Relaxed structures: Ti8Si2C3N3

The amount of Zr in Ti8Si2C3N3 was varied, by putting it in place of one Ti atom (next to 6 N) in cells of 48 and 16 atoms. In each cell the atoms and the lattice relaxed.

Ti8Si2C3N3 (P-3m1), relaxed in PBEsol:
{"group": "P-3m1", "cell": {"a": 3.005, "c": 22.445}, "sites": [["C", "1a", 0, 0, 0], ["C", "2d", "1/3", "2/3", 0.8877], ["N", "1b", 0, 0, 0.5], ["N", "2d", "1/3", "2/3", 0.6078], ["Si", "2d", "1/3", "2/3", 0.2515], ["Ti", "2c", 0, 0, 0.1619], ["Ti", "2c", 0, 0, 0.3419], ["Ti", "2d", "1/3", "2/3", 0.054], ["Ti", "2d", "1/3", "2/3", 0.445]]}

Ti8Si2C3N3 (P-3m1), relaxed in HSE06:
{"group": "P-3m1", "cell": {"a": 3.011, "c": 22.463}, "sites": [["C", "1a", 0, 0, 0], ["C", "2d", "1/3", "2/3", 0.8874], ["N", "1b", 0, 0, 0.5], ["N", "2d", "1/3", "2/3", 0.6075], ["Si", "2d", "1/3", "2/3", 0.2517], ["Ti", "2c", 0, 0, 0.1619], ["Ti", "2c", 0, 0, 0.3418], ["Ti", "2d", "1/3", "2/3", 0.0539], ["Ti", "2d", "1/3", "2/3", 0.4448]]}

Ti8Si2C3N3 (P-3m1), relaxed in HSE12s:
{"group": "P-3m1", "cell": {"a": 3.004, "c": 22.418}, "sites": [["C", "1a", 0, 0, 0], ["C", "2d", "1/3", "2/3", 0.8873], ["N", "1b", 0, 0, 0.5], ["N", "2d", "1/3", "2/3", 0.6073], ["Si", "2d", "1/3", "2/3", 0.2519], ["Ti", "2c", 0, 0, 0.162], ["Ti", "2c", 0, 0, 0.3419], ["Ti", "2d", "1/3", "2/3", 0.054], ["Ti", "2d", "1/3", "2/3", 0.4449]]}

Zr substituting for Ti (next to 6 N) in Ti8Si2C3N3 (P-3m1), 4.17% Zr, relaxed in r2SCAN:
{"group": "P31m", "cell": {"a": 5.269, "c": 22.636}, "sites": [["C", "1a", 0, 0, 0.1126], ["C", "2b", "1/3", "2/3", 0.1125], ["C", "3c", 0, 0.3333, 0.8882], ["C", "3c", 0, 0.6667, 0.0004], ["N", "1a", 0, 0, 0.3904], ["N", "2b", "1/3", "2/3", 0.3902], ["N", "3c", 0, 0.341, 0.6102], ["N", "3c", 0, 0.6568, 0.4976], ["Si", "1a", 0, 0, 0.7502], ["Si", "2b", "1/3", "2/3", 0.7499], ["Si", "3c", 0, 0.3335, 0.2508], ["Ti", "1a", 0, 0, 0.9465], ["Ti", "2b", "1/3", "2/3", 0.5559], ["Ti", "2b", "1/3", "2/3", 0.9465], ["Ti", "3c", 0, 0.3334, 0.0542], ["Ti", "3c", 0, 0.338, 0.4426], ["Ti", "3c", 0, 0.6663, 0.3401], ["Ti", "3c", 0, 0.6666, 0.839], ["Ti", "3c", 0, 0.6666, 0.1618], ["Ti", "3c", 0, 0.6671, 0.6606], ["Zr", "1a", 0, 0, 0.5534]]}

Zr substituting for Ti (next to 6 N) in Ti8Si2C3N3 (P-3m1), 4.17% Zr, relaxed in PBEsol:
{"group": "P31m", "cell": {"a": 5.228, "c": 22.516}, "sites": [["C", "1a", 0, 0, 0.1121], ["C", "2b", "1/3", "2/3", 0.1121], ["C", "3c", 0, 0.3333, 0.8887], ["C", "3c", 0, 0.6667, 0.0004], ["N", "1a", 0, 0, 0.3902], ["N", "2b", "1/3", "2/3", 0.3901], ["N", "3c", 0, 0.3414, 0.6104], ["N", "3c", 0, 0.6563, 0.4976], ["Si", "1a", 0, 0, 0.7504], ["Si", "2b", "1/3", "2/3", 0.7502], ["Si", "3c", 0, 0.3334, 0.2505], ["Ti", "1a", 0, 0, 0.9466], ["Ti", "2b", "1/3", "2/3", 0.5558], ["Ti", "2b", "1/3", "2/3", 0.9466], ["Ti", "3c", 0, 0.3333, 0.0542], ["Ti", "3c", 0, 0.3367, 0.4427], ["Ti", "3c", 0, 0.6663, 0.3405], ["Ti", "3c", 0, 0.6666, 0.8392], ["Ti", "3c", 0, 0.6666, 0.1615], ["Ti", "3c", 0, 0.6674, 0.6603], ["Zr", "1a", 0, 0, 0.5535]]}

Zr substituting for Ti (next to 6 N) in Ti8Si2C3N3 (P-3m1), 4.17% Zr, relaxed in HSE06:
{"group": "P31m", "cell": {"a": 5.238, "c": 22.528}, "sites": [["C", "1a", 0, 0, 0.1125], ["C", "2b", "1/3", "2/3", 0.1125], ["C", "3c", 0, 0.3332, 0.8883], ["C", "3c", 0, 0.6667, 0.0004], ["N", "1a", 0, 0, 0.3907], ["N", "2b", "1/3", "2/3", 0.3903], ["N", "3c", 0, 0.3412, 0.61], ["N", "3c", 0, 0.6558, 0.4976], ["Si", "1a", 0, 0, 0.7503], ["Si", "2b", "1/3", "2/3", 0.75], ["Si", "3c", 0, 0.3334, 0.2507], ["Ti", "1a", 0, 0, 0.9466], ["Ti", "2b", "1/3", "2/3", 0.5564], ["Ti", "2b", "1/3", "2/3", 0.9466], ["Ti", "3c", 0, 0.3334, 0.0541], ["Ti", "3c", 0, 0.3394, 0.4425], ["Ti", "3c", 0, 0.6655, 0.3404], ["Ti", "3c", 0, 0.6666, 0.1617], ["Ti", "3c", 0, 0.6666, 0.8391], ["Ti", "3c", 0, 0.6676, 0.6604], ["Zr", "1a", 0, 0, 0.5532]]}

Zr substituting for Ti (next to 6 N) in Ti8Si2C3N3 (P-3m1), 4.17% Zr, relaxed in HSE12s:
{"group": "P31m", "cell": {"a": 5.227, "c": 22.482}, "sites": [["C", "1a", 0, 0, 0.1125], ["C", "2b", "1/3", "2/3", 0.1125], ["C", "3c", 0, 0.3332, 0.8882], ["C", "3c", 0, 0.6667, 0.0004], ["N", "1a", 0, 0, 0.3909], ["N", "2b", "1/3", "2/3", 0.3905], ["N", "3c", 0, 0.3417, 0.6099], ["N", "3c", 0, 0.6554, 0.4975], ["Si", "1a", 0, 0, 0.7501], ["Si", "2b", "1/3", "2/3", 0.7498], ["Si", "3c", 0, 0.3333, 0.2509], ["Ti", "1a", 0, 0, 0.9466], ["Ti", "2b", "1/3", "2/3", 0.5562], ["Ti", "2b", "1/3", "2/3", 0.9466], ["Ti", "3c", 0, 0.3334, 0.0542], ["Ti", "3c", 0, 0.3395, 0.4426], ["Ti", "3c", 0, 0.6654, 0.3405], ["Ti", "3c", 0, 0.6666, 0.1617], ["Ti", "3c", 0, 0.6666, 0.8391], ["Ti", "3c", 0, 0.6675, 0.6602], ["Zr", "1a", 0, 0, 0.5531]]}

Zr substituting for Ti (next to 6 N) in Ti8Si2C3N3 (P-3m1), 12.5% Zr, relaxed in r2SCAN:
16
Lattice="3.0647 0 0 -1.5323 2.6541 0 0 0 22.7776" pbc="T T T"
Ti 0 1.769 1.188
C 1.532 0.885 2.509
Ti 0 0 3.611
Si 0 1.769 5.625
Ti 0 0 7.648
N 1.532 0.885 8.757
Zr 0 1.769 10.142
N 0 0 11.555
Ti 1.532 0.885 12.778
N 0 1.769 13.966
Ti 0 0 15.09
Si 1.532 0.885 17.106
Ti 0 0 19.118
C 0 1.769 20.222
Ti 1.532 0.885 21.542
C 0 0 22.754

Zr substituting for Ti (next to 6 N) in Ti8Si2C3N3 (P-3m1), 12.5% Zr, relaxed in PBEsol:
16
Lattice="3.0405 0 0 -1.5203 2.6332 0 0 0 22.6514" pbc="T T T"
Ti 0 1.755 1.179
C 1.52 0.878 2.483
Ti 0 0 3.584
Si 0 1.755 5.587
Ti 0 0 7.611
N 1.52 0.878 8.704
Zr 0 1.755 10.087
N 0 0 11.494
Ti 1.52 0.878 12.707
N 0 1.755 13.892
Ti 0 0 14.999
Si 1.52 0.878 17.018
Ti 0 0 19.019
C 0 1.755 20.121
Ti 1.52 0.878 21.424
C 0 0 22.627

Zr substituting for Ti (next to 6 N) in Ti8Si2C3N3 (P-3m1), 12.5% Zr, relaxed in HSE06:
16
Lattice="3.0464 0 0 -1.5232 2.6383 0 0 0 22.6708" pbc="T T T"
Ti 0 1.759 1.18
C 1.523 0.879 2.494
Ti 0 0 3.59
Si 0 1.759 5.599
Ti 0 0 7.618
N 1.523 0.879 8.717
Zr 0 1.759 10.093
N 0 0 11.505
Ti 1.523 0.879 12.721
N 0 1.759 13.895
Ti 0 0 15.015
Si 1.523 0.879 17.026
Ti 0 0 19.032
C 0 1.759 20.128
Ti 1.523 0.879 21.443
C 0 0 22.647

Zr substituting for Ti (next to 6 N) in Ti8Si2C3N3 (P-3m1), 12.5% Zr, relaxed in HSE12s:
16
Lattice="3.0391 0 0 -1.5195 2.6319 0 0 0 22.6357" pbc="T T T"
Ti 0 1.755 1.179
C 1.52 0.877 2.492
Ti 0 0 3.585
Si 0 1.755 5.592
Ti 0 0 7.607
N 1.52 0.877 8.697
Zr 0 1.755 10.079
N 0 0 11.494
Ti 1.52 0.877 12.697
N 0 1.755 13.871
Ti 0 0 14.993
Si 1.52 0.877 16.998
Ti 0 0 19.002
C 0 1.755 20.096
Ti 1.52 0.877 21.409
C 0 0 22.612
